Cu3NiO4 (Pmn21)

The starting structure is that of Li3CrO4 (Pmn21), with Cr replaced by Ni, and Li replaced by Cu.

Method
VASP relaxed the atoms and the lattice in PBE+U, with PBE PAW potentials (O, Ni_pv, Cu), a 520 eV cutoff, Gaussian smearing of 0.05 eV, U = 6.2 eV on Ni d and 4×4×4 k-points along the computed cell's own vectors. r2SCAN was run once at that geometry, with no U, from the same starting spins. The spins are collinear and spin–orbit coupling is left out, so no moment has an orbital part. An atom's moment is the part within a sphere round it, so the atoms' moments needn't add up to the cell's. In a test, such moments on V to Ni lay typically 0.2 to 0.4 μB from measured ordered moments. In a test, a search of spin orders like the one below ended with antiparallel spins for three in four known antiferromagnets, and with parallel ones for seven in eight ferromagnets.

Computing times, on virtual CPUs of a shared server
Method | k-points | Work | Runs | Total CPU time
PBE+U (VASP) | 4×4×4 | 1 cell of 16 atoms, relaxed | 16 | 12 h
r2SCAN (VASP) | 4×4×4 | 1 cell of 16 atoms, fixed geometry | 1 | 87 min
A total includes any relaxation, mostly from another method's geometry, and further runs for band edges, spin states, other properties or references, whose cells and meshes can differ.

In a metal, r2SCAN tends to overstate moments. The PBE+U formation energy is against the pure elements, each relaxed by the same method but with no U on Ni. It includes the fitted corrections of Wang et al. (2021) that the Materials Project uses: −0.687 eV for each O and −2.541 eV for each Ni. In a test on known compounds, such values lay typically 0.05 eV per atom from measured enthalpies, and over 0.18 in one case of ten. It doesn't show whether the crystal is stable against other compounds.

Structure
The crystal is orthorhombic, Pmn21 (No. 31), with a = 6.355 Å, b = 5.488 Å, c = 5.333 Å. These and the sites are of the conventional cell, and the computed one has 16 atoms.

Element | Site | Position | Spin moment in PBE+U (μB) | Spin moment in r2SCAN (μB)
O | 2a | 0, 0.8437, 0.3764 | −0.01 | 0.18
O | 2a | 0, 0.1687, 0.8510 | −0.05 | 0.08
O | 4b | 0.2434, 0.3284, 0.3763 | 0.04 | 0.13
Ni | 2a | 0, 0.1686, 0.4951 | 1.88 | 1.68
Cu | 2a | 0, 0.8385, 0.0033 | −0.29 | −0.15
Cu | 4b | 0.2488, 0.3311, 0.0033 | −0.30 | 0.07

Results
Property | Method and value
Net spin moment of the 16-atom cell | PBE+U gives 2.08 μB, r2SCAN gives 4.62 μB
Formation energy | PBE+U gives −0.747 eV/atom
Volume | PBE+U gives 11.62 Å³ per atom

In PBE+U the state given has parallel spins, and no gap or one of under 0.1 eV. Its spins started with sizes of 3 μB on Ni and 1 μB on some of the Cu. The crystal was first relaxed from a start with parallel spins, and two other patterns of signs were then tried at that geometry. The lower lay 12 meV per atom of Cu or Ni below the first state, so it was relaxed in its turn and is the one given. The first had parallel spins, with a net moment of 7.74 μB for this cell. An order that wasn't tried may lie lower. The relaxation kept the symmetry of the atoms and their starting spins. Any distortions of under 0.02 Å were then averaged out. r2SCAN reached another spin state than PBE+U did.